Relaxed structures: TiSi3O8

In TiSi3O8 at 1.5 GPa, every Ti atom was replaced by Zr, Sn or Hf. Each began in the structure of TiSi3O8, and the atoms and the lattice relaxed at 1.5 GPa within its symmetry.

ZrSi3O8 (P3), at 1.5 GPa, relaxed in r2SCAN (VASP):
{"group": "P3", "cell": {"a": 5.135, "c": 9.134}, "sites": [["O", "1b", "1/3", "2/3", 0.2233], ["O", "1c", "2/3", "1/3", 0.7566], ["O", "3d", 0.3746, 0.3382, 0.5184], ["O", "3d", 0.4319, 0, 0.989], ["Si", "1b", "1/3", "2/3", 0.0472], ["Si", "1c", "2/3", "1/3", 0.5816], ["Si", "1c", "2/3", "1/3", 0.9317], ["Zr", "1b", "1/3", "2/3", 0.4372]]}

ZrSi3O8 (P3), at 1.5 GPa, relaxed in PBEsol (VASP):
{"group": "P3", "cell": {"a": 5.149, "c": 9.145}, "sites": [["O", "1b", "1/3", "2/3", 0.2246], ["O", "1c", "2/3", "1/3", 0.7563], ["O", "3d", 0.3743, 0.3392, 0.5175], ["O", "3d", 0.4293, 0, 0.9895], ["Si", "1b", "1/3", "2/3", 0.0479], ["Si", "1c", "2/3", "1/3", 0.5807], ["Si", "1c", "2/3", "1/3", 0.9321], ["Zr", "1b", "1/3", "2/3", 0.4375]]}

HfSi3O8 (P3), at 1.5 GPa, relaxed in r2SCAN (VASP):
{"group": "P3", "cell": {"a": 5.132, "c": 9.09}, "sites": [["Hf", "1b", "1/3", "2/3", 0.4371], ["O", "1b", "1/3", "2/3", 0.225], ["O", "1c", "2/3", "1/3", 0.7562], ["O", "3d", 0.3774, 0.3438, 0.5172], ["O", "3d", 0.4313, 0, 0.9898], ["Si", "1b", "1/3", "2/3", 0.0482], ["Si", "1c", "2/3", "1/3", 0.5804], ["Si", "1c", "2/3", "1/3", 0.9321]]}

HfSi3O8 (P3), at 1.5 GPa, relaxed in PBEsol (VASP):
{"group": "P3", "cell": {"a": 5.146, "c": 9.109}, "sites": [["Hf", "1b", "1/3", "2/3", 0.4373], ["O", "1b", "1/3", "2/3", 0.2259], ["O", "1c", "2/3", "1/3", 0.756], ["O", "3d", 0.3766, 0.3438, 0.5166], ["O", "3d", 0.4287, 0, 0.9901], ["Si", "1b", "1/3", "2/3", 0.0486], ["Si", "1c", "2/3", "1/3", 0.5797], ["Si", "1c", "2/3", "1/3", 0.9324]]}
